Tetragonal PrFe9Si4 from first principles

The starting structure is that of LaNi9Si4 (I4/mcm), with La replaced by Pr, and Ni replaced by Fe.

VASP relaxed the atoms and the lattice in PBE, with PBE PAW potentials (Si, Fe_pv, Pr_3), a 520 eV cutoff, Gaussian smearing of 0.1 eV and 5×5×5 k-points along the computed cell's own vectors. The spins are collinear and spin–orbit coupling is left out, so no moment has an orbital part. An atom's moment is the part within a sphere round it, so the atoms' moments needn't add up to the cell's. In a test, such moments on V to Ni lay typically 0.2 to 0.4 μB from measured ordered moments.

Computing times, on virtual CPUs of a shared Intel Xeon server
Method | k-points | Work | Runs | Total CPU time
PBE (VASP) | 5×5×5 | 1 cell of 28 atoms, relaxed | 3 | 8.8 h
A total includes any relaxation, mostly from another method's geometry, and further runs for band edges, spin states, other properties or references, whose cells and meshes can differ.

The 4f electrons of Pr are frozen in the core, as in Pr³⁺, so no computed moment includes theirs. By Hund's rules the free ion has 3.2 μB, from spin and orbit together, and a crystal's field can lower that. The PBE formation energy is against the pure elements, each relaxed by the same method, and has no fitted corrections. In a test on known compounds, such values lay typically 0.05 eV per atom from measured enthalpies, and over 0.18 in one case of ten. It doesn't show whether the crystal is stable against other compounds.

The crystal is tetragonal, I4/mcm (No. 140), with a = 7.830 Å, c = 11.522 Å. These and the sites are of the conventional cell, and the computed one has 28 atoms.

Element | Site | Position | Spin moment in PBE, without the 4f electrons of Pr (μB)
Si | 16l | 0.3283, 0.1717, 0.1204 | −0.07
Fe | 16k | 0.0674, 0.2006, 0 | 1.70
Fe | 16l | 0.1238, 0.3762, 0.1797 | 1.23
Fe | 4d | 0, 1/2, 0 | 0.20
Pr | 4a | 0, 0, 1/4 | −0.13

Net spin moment of the 28-atom cell, without the 4f electrons of Pr: PBE gives 22.03 μB
Formation energy: PBE gives −0.383 eV/atom
Volume: PBE gives 12.61 Å³ per atom

In PBE the state given has parallel spins, and no gap or one of under 0.1 eV. Its spins started with sizes of 3 μB on Fe. The crystal was relaxed from a start with parallel spins. No other order was tried, so the true one is left open. The relaxation kept the symmetry of the atoms and their starting spins. Any distortions of under 0.02 Å were then averaged out.